Relaxed structures: TiNbSiGe

A uniaxial stress strained TiNbSiGe along [001]. Positive strain is tensile. Indices refer to the conventional cell of the ordered crystal (Pmmm). The atoms and the rest of the lattice relaxed, so that the only stress is the imposed one.

TiNbSiGe (Pmmm), unstable to distortion according to a learned potential, relaxed in PBEsol (Quantum ESPRESSO):
{"group": "Pmmm", "cell": {"a": 3.578, "b": 4.592, "c": 7.535}, "sites": [["Ge", "2q", 0, 0, 0.2421], ["Nb", "1d", 0.5, 0, 0.5], ["Nb", "1g", 0, 0.5, 0.5], ["Si", "2t", 0.5, 0.5, 0.2439], ["Ti", "1b", 0.5, 0, 0], ["Ti", "1e", 0, 0.5, 0]]}

TiNbSiGe (Pmmm), +1% uniaxial strain along [001], relaxed in PBEsol (Quantum ESPRESSO):
{"group": "Pmmm", "cell": {"a": 3.556, "b": 4.584, "c": 7.609}, "sites": [["Ge", "2q", 0, 0, 0.2423], ["Nb", "1d", 0.5, 0, 0.5], ["Nb", "1g", 0, 0.5, 0.5], ["Si", "2t", 0.5, 0.5, 0.2441], ["Ti", "1b", 0.5, 0, 0], ["Ti", "1e", 0, 0.5, 0]]}

TiNbSiGe (Pmmm), +2% uniaxial strain along [001], relaxed in PBEsol (Quantum ESPRESSO):
{"group": "Pmmm", "cell": {"a": 3.535, "b": 4.577, "c": 7.685}, "sites": [["Ge", "2q", 0, 0, 0.2425], ["Nb", "1d", 0.5, 0, 0.5], ["Nb", "1g", 0, 0.5, 0.5], ["Si", "2t", 0.5, 0.5, 0.2444], ["Ti", "1b", 0.5, 0, 0], ["Ti", "1e", 0, 0.5, 0]]}

TiNbSiGe (Pmmm), +3% uniaxial strain along [001], relaxed in PBEsol (Quantum ESPRESSO):
{"group": "Pmmm", "cell": {"a": 3.513, "b": 4.569, "c": 7.76}, "sites": [["Ge", "2q", 0, 0, 0.2427], ["Nb", "1d", 0.5, 0, 0.5], ["Nb", "1g", 0, 0.5, 0.5], ["Si", "2t", 0.5, 0.5, 0.2446], ["Ti", "1b", 0.5, 0, 0], ["Ti", "1e", 0, 0.5, 0]]}

TiNbSiGe (Pmmm), +3% uniaxial strain along [001], other dimensions held, relaxed in PBEsol (Quantum ESPRESSO):
{"group": "Pmmm", "cell": {"a": 3.577, "b": 4.591, "c": 7.76}, "sites": [["Ge", "2q", 0, 0, 0.2429], ["Nb", "1d", 0.5, 0, 0.5], ["Nb", "1g", 0, 0.5, 0.5], ["Si", "2t", 0.5, 0.5, 0.245], ["Ti", "1b", 0.5, 0, 0], ["Ti", "1e", 0, 0.5, 0]]}
